Trigonal Th2P2Se from first principles

This crystal was built from Th2N2Se (P-3m1) by replacing N by P.

VASP relaxed the cell in PBEsol, with PBE PAW potentials (P, Se, Th), a 520 eV cutoff, Gaussian smearing of 0.02 eV. That geometry also served for the hybrid HSE06 (our DFT code) and the hybrid M06-2X (VASP). A copy was also relaxed with LDA+SOC (our DFT code).

Computing times, on virtual CPUs of a shared AMD EPYC server
Method | k-points | One run
PBEsol (VASP) | 7×7×3 | not given
LDA+SOC (our DFT code) | 7×7×3 | 20 s on 1 CPU
M06-2X (VASP) | 4×4×2 | not given
HSE06 (our DFT code) | 4×4×2 | 33 s on 1 CPU
One run is the wall time to compute the 5-atom cell from scratch, at fixed geometry with those k-points, plus any analysis of its bands, orbitals and charges, which differs between methods.

The cell's proportions changed by 39% as it relaxed. The M06-2X k-mesh misses a band edge, which was reached by a step of 0.19 eV along the PBEsol bands. The formation energy's elemental references include orthorhombic P. M06-2X is a global hybrid meta-GGA of the Minnesota family, with many parameters that were fitted to molecules. M06-2X typically makes a semiconductor's gap 2.3 eV too wide.

The crystal is trigonal (P-3m1). Its primitive cell in POSCAR format:
Th2P2Se
1.0
4.1943 2.4216 0
-4.1943 2.4216 0
0 0 6.1611
P Se Th
2 1 2
Direct
0.3333 0.6667 0.6894
0.6667 0.3333 0.3106
0 0 0
0.3333 0.6667 0.2371
0.6667 0.3333 0.7629

Th has 5 P at 2.79 to 3.37 and 3 Se at 3.15 Å.

At 0 K, PBEsol finds no imaginary vibration at the zone centre.

Property | Method and value
Band gap (eV) | PBEsol gives 0.14, HSE06 gives 0.71, LDA+SOC gives 0.00, M06-2X gives 2.68
Formation energy (eV/atom) | PBEsol gives −1.324, LDA+SOC gives −1.326
Volume per atom (Å³) | PBEsol gives 25.03, LDA+SOC gives 24.51
Bulk modulus (GPa) | PBEsol gives 89, LDA+SOC gives 94
Shear modulus (GPa) | PBEsol gives 27, LDA+SOC gives 28
Debye temperature from elasticity (K) | PBEsol gives 208, LDA+SOC gives 214
Highest TO phonon at Γ (cm⁻¹) | PBEsol gives 262, LDA+SOC gives 267

r2SCAN in our DFT code has no result, as it relaxes the crystal to another structure. mBEEF in the program VASP has no result, as it relaxes the crystal to another structure.